Relaxed structures: Li2TlAsI6

The outermost plane of I on both faces of a (11-20) film of Li2TlAsI6 was replaced by Cl or Br. The film has 30 atoms in its cell. They relaxed, at the in-plane lattice that an earlier step gave it.

A (11-20) film of Li2TlAsI6, about 11 Å thick (on the ordered crystal's own axes), relaxed in PBEsol:
30
Lattice="11.5196 -0.0004 0 -2.4938 8.6312 0 0 0 22.7637" pbc="T T F"
I 4.856 1.028 6.36
I 7.749 4.001 6.554
I -0.941 6.876 6.666
Tl 4.501 3.913 7.637
Li 7.185 1.418 7.899
As 10.112 4.543 7.919
Li 1.646 7.427 7.888
I 9.92 1.694 8.943
I 1.31 4.606 8.986
I 4.376 7.401 9.053
I 9.03 5.444 10.168
I 0.659 8.547 10.234
I 6.056 2.616 10.279
Tl 0 0 11.382
As 5.76 0 11.382
Li 8.695 2.699 11.355
Li 0.331 5.932 11.409
I 8.367 0.084 12.53
I 2.97 6.015 12.485
I -0.004 3.187 12.595
I 4.649 1.23 13.71
I 7.716 4.024 13.778
I -0.894 6.936 13.821
As -1.087 4.088 14.845
Li 7.38 1.203 14.876
Li 1.841 7.212 14.865
Tl 4.525 4.718 15.127
I 9.967 1.755 16.098
I 1.277 4.63 16.21
I 4.17 7.603 16.404
